Computed properties of CoSnH6 (R-3)

CoSnH6 was modelled from CoSnF6 (R-3) by replacing F by H.

How was it computed?
We optimised the atoms and lattice with plane-wave r2SCAN in VASP, keeping the symmetry. We then ran RPA@r2SCAN (VASP) on the result. For comparison we relaxed it with PBEsol (VASP).

Computing times, on virtual CPUs of a shared Intel Xeon server
Method | k-points | One run
r2SCAN (VASP) | 8×8×8 | not given
PBEsol (VASP) | 8×8×8 | not given
RPA@r2SCAN (VASP) | n/a | not given
PBEsol+DMFT (w2dynamics) | 10×10×10 | 7.4 min on 8 CPUs
One run is the wall time to compute the 8-atom cell from scratch, at fixed geometry with those k-points, plus any analysis of its bands, orbitals and charges, which differs between methods. The RPA's time for a cell covers about twenty starts of its program, on the primitive cell and several k-meshes, which count as one run. DMFT's k-points and times are for primitive cells, which can have fewer atoms, and one run covers its bands and all the iterations of its loop.

A machine-learned potential finds that this structure, once disturbed, distorts and gains at least 102 meV per atom. The properties listed below are for a state with no moment on Co. The RPA's numerical error is about 5 meV per atom in a crystal with a clear gap and 15 in one without (40 in a magnetic metal), or at times three times that, so it doesn't resolve smaller differences. Its formation energies count from magnetic elements whose own energies can be 0.1 to 0.2 eV per atom off. The density of states is a broadened average over interpolated bands, and can be 20% or more from the value at the Fermi level itself.

What does the calculation predict?
Property | Method and value
Formation energy (eV/atom) | r2SCAN gives 0.264, PBEsol gives 0.192, RPA@r2SCAN gives 0.380
Volume per atom (Å³) | r2SCAN gives 8.17, PBEsol gives 7.51
Bulk modulus (GPa) | r2SCAN gives 41
Density of states at E_F (states/eV per atom) | r2SCAN gives 0.14, PBEsol gives 0.15
Shear modulus (GPa) | r2SCAN gives 34

It has no band gap in r2SCAN. Dynamical mean-field theory (PBEsol+DMFT in w2dynamics; U = 8.1 eV and J = 0.88 eV on Co d) describes the paramagnet at 600 K. Such results depend on U and J. The paramagnet is a Fermi liquid. It has a mass enhancement of 1.1 and no large unscreened d moment.

What is known of its stability?
At 0 K, PBEsol finds almost no stiffness against one strain. In r2SCAN it is unstable against its elements.

Where are the atoms?
data_CoSnH6
_symmetry_space_group_name_H-M 'R-3'
_symmetry_Int_Tables_number 148
_cell_length_a 4.405
_cell_length_b 4.405
_cell_length_c 11.674
_cell_angle_alpha 90
_cell_angle_beta 90
_cell_angle_gamma 120
loop_
_atom_site_label
_atom_site_fract_x
_atom_site_fract_y
_atom_site_fract_z
H1 0.2966 0.2908 0.0733
Co1 0 0 0
Sn1 0 0 0.5